Relaxed structures: CsCNS

In CsCNS, one C atom in 8 was replaced by B, Al or Ga. All runs used one cell of 32 atoms, in which the atoms and the lattice relaxed.

B substituting for C in CsCNS (Pnma), 1 in 8, spin-polarized, relaxed in r2SCAN:
32
Lattice="-8.0679 6.3069 -0.0469 8.0679 6.3069 0.0469 -0.0475 6.3069 -8.4178" pbc="T T T"
N -1.71 7.884 -8.181
N -1.768 14.191 -8.193
C -5.452 11.014 -7.928
C 2.616 11.06 -7.881
Cs 1.359 7.884 -7.553
Cs 1.346 14.191 -7.426
S -4.222 11.011 -6.856
S 3.846 11.063 -6.809
S -0.195 4.7 -5.76
S -0.195 11.067 -5.76
Cs -2.566 7.884 -5.161
Cs -2.69 14.191 -5.178
C -1.433 4.699 -4.697
C -1.433 11.069 -4.697
N 2.243 7.884 -4.534
N -5.743 7.884 -4.431
N -2.348 11.067 -3.952
N 5.72 11.007 -3.905
C 1.363 7.884 -3.749
C 1.381 14.191 -3.677
Cs 2.586 4.741 -3.282
Cs 2.586 11.026 -3.282
S 0.087 14.191 -2.68
S 0.181 7.884 -2.625
S -3.842 7.884 -1.62
S 4.065 7.884 -1.6
Cs -1.39 4.744 -0.897
Cs -1.39 11.023 -0.897
C -2.624 7.884 -0.535
B 5.351 7.884 -0.509
N 1.755 4.754 -0.215
N 1.755 11.013 -0.215

B substituting for C in CsCNS (Pnma), 1 in 8, spin-polarized, relaxed in PBE:
32
Lattice="-8.2302 6.5608 -0.0312 8.2302 6.5608 0.0312 -0.0316 6.5608 -8.5138" pbc="T T T"
N -1.684 14.762 -8.266
N -1.656 8.201 -8.225
C -5.646 11.459 -8.047
C 2.585 11.504 -8.016
Cs 1.435 8.201 -7.706
Cs 1.45 14.762 -7.561
S -4.408 11.441 -6.97
S 3.822 11.521 -6.939
S -0.291 4.867 -5.76
S -0.291 11.535 -5.76
Cs -2.56 8.201 -5.165
Cs -2.676 14.762 -5.226
C -1.542 4.878 -4.697
C -1.542 11.524 -4.697
N 2.399 8.201 -4.649
N -5.803 8.201 -4.479
N 5.769 11.448 -3.911
N -2.461 11.515 -3.942
C 1.521 8.201 -3.848
C 1.471 14.762 -3.74
Cs 2.601 4.937 -3.374
Cs 2.601 11.465 -3.374
S 0.155 14.762 -2.757
S 0.332 8.201 -2.719
S -3.808 8.201 -1.585
S 4.274 8.201 -1.605
Cs -1.486 4.902 -0.827
Cs -1.486 11.5 -0.827
C -2.566 8.201 -0.515
B 5.57 8.201 -0.495
N 1.707 4.934 -0.269
N 1.707 11.468 -0.269

Al substituting for C in CsCNS (Pnma), 1 in 8, spin-polarized, relaxed in r2SCAN:
32
Lattice="-8.4431 6.1477 -0.2475 8.4431 6.1477 0.2475 -0.2558 6.1477 -8.4552" pbc="T T T"
C -5.733 10.388 -8.2
N -2.184 13.832 -8.23
N -2.073 7.685 -8.019
C 2.71 11.129 -7.953
Cs 0.961 7.685 -7.603
S -4.42 9.79 -7.399
Cs 0.874 13.832 -7.433
S 4.023 11.727 -7.152
S -0.293 4.576 -5.756
S -0.293 10.794 -5.756
Cs -2.729 7.685 -4.901
Cs 5.42 7.685 -4.816
C -1.559 4.557 -4.729
N 2.074 7.685 -4.682
C -1.559 10.812 -4.729
N -6.015 7.685 -4.649
N -2.49 10.815 -4.004
C 1.229 7.685 -3.861
N 5.953 10.702 -3.756
C 1.464 13.832 -3.721
Cs 2.745 4.68 -3.219
Cs 2.745 10.689 -3.219
S 0.088 7.685 -2.691
S 0.153 13.832 -2.742
S 3.81 7.685 -1.721
S -4.131 7.685 -1.524
Cs -1.263 4.483 -1.012
Cs -1.263 10.886 -1.012
C -2.859 7.685 -0.502
N 2.008 4.59 -0.049
N 2.008 10.779 -0.049
Al 4.95 7.685 0.053

Al substituting for C in CsCNS (Pnma), 1 in 8, spin-polarized, relaxed in PBE:
32
Lattice="-8.567 6.3236 -0.2393 8.567 6.3236 0.2393 -0.2463 6.3236 -8.6271" pbc="T T T"
C -5.825 10.643 -8.407
N -2.13 14.228 -8.318
C 2.742 11.489 -8.167
N -2.141 7.904 -8.095
Cs 0.951 7.904 -7.76
S -4.512 10.02 -7.603
Cs 0.916 14.228 -7.508
S 4.055 12.113 -7.364
S -0.326 4.684 -5.897
S -0.326 11.125 -5.897
Cs -2.996 14.228 -5.121
Cs -2.796 7.904 -4.967
C -1.606 4.69 -4.872
C -1.606 11.118 -4.872
N 2.145 7.904 -4.823
N -6.093 7.904 -4.568
N -2.543 11.108 -4.14
C 1.294 7.904 -3.993
C -7.078 7.904 -3.903
N 6.024 11.025 -3.901
Cs 2.806 4.871 -3.283
Cs 2.806 10.938 -3.283
S 0.143 7.904 -2.821
S 0.14 14.228 -2.72
S 3.96 7.904 -1.814
S -4.096 7.904 -1.456
Cs -1.343 4.614 -1.067
Cs -1.343 11.195 -1.067
C -2.819 7.904 -0.427
N 2.03 4.75 -0.093
N 2.03 11.059 -0.093
Al 5.027 7.904 0.027

Ga substituting for C in CsCNS (Pnma), 1 in 8, spin-polarized, relaxed in r2SCAN:
32
Lattice="-8.3891 6.2544 -0.2336 8.3891 6.2544 0.2336 -0.2372 6.2544 -8.3322" pbc="T T T"
N -2.066 14.072 -8.12
C -5.772 10.751 -8.044
N -1.869 7.818 -7.927
C 2.617 11.139 -7.81
Cs 1.142 7.818 -7.533
Cs 1.059 14.072 -7.253
S -4.456 10.421 -7.131
S 3.933 11.469 -6.897
S -0.294 4.651 -5.655
S -0.294 10.985 -5.655
Cs -2.994 14.072 -5.081
Cs -2.715 7.818 -5.001
C -1.574 4.639 -4.644
N 2.144 7.818 -4.596
C -1.574 10.997 -4.644
N -6.016 7.818 -4.435
N -2.517 10.995 -3.934
C 1.264 7.818 -3.811
N 5.872 10.895 -3.701
C 1.377 14.072 -3.57
Cs 2.697 4.733 -3.233
Cs 2.697 10.903 -3.233
S 0.083 7.818 -2.685
S 0.01 14.072 -2.673
S 3.741 7.818 -1.651
S -3.99 7.818 -1.585
Cs -1.258 4.732 -0.935
Cs -1.258 10.904 -0.935
C -2.748 7.818 -0.529
Ga 5.172 7.818 -0.164
N 1.894 4.673 -0.125
N 1.894 10.963 -0.125

Ga substituting for C in CsCNS (Pnma), 1 in 8, spin-polarized, relaxed in PBE:
32
Lattice="-8.5192 6.4786 -0.2487 8.5192 6.4786 0.2487 -0.2527 6.4786 -8.4491" pbc="T T T"
C -5.924 11.117 -8.22
N -2.009 14.577 -8.159
N -1.954 8.098 -8.005
C 2.595 11.558 -7.971
Cs 1.123 8.098 -7.683
S -4.615 10.729 -7.304
Cs 1.119 14.577 -7.325
S 3.904 11.946 -7.055
S -0.347 4.784 -5.724
S -0.347 11.412 -5.724
Cs -2.974 14.577 -5.095
Cs -2.765 8.098 -5.013
C -1.641 4.801 -4.717
N 2.222 8.098 -4.729
C -1.641 11.395 -4.717
N -6.082 8.098 -4.393
N -2.591 11.376 -4
C 1.339 8.098 -3.933
C -7.103 8.098 -3.784
N 5.928 11.299 -3.752
Cs 2.729 4.94 -3.317
Cs 2.729 11.256 -3.317
S 0.149 8.098 -2.804
S 0.009 14.577 -2.683
S 3.828 8.098 -1.706
S -3.945 8.098 -1.502
Cs -1.322 4.903 -0.911
Cs -1.322 11.293 -0.911
C -2.685 8.098 -0.455
N 1.892 4.822 -0.177
Ga 5.249 8.098 -0.173
N 1.892 11.374 -0.177
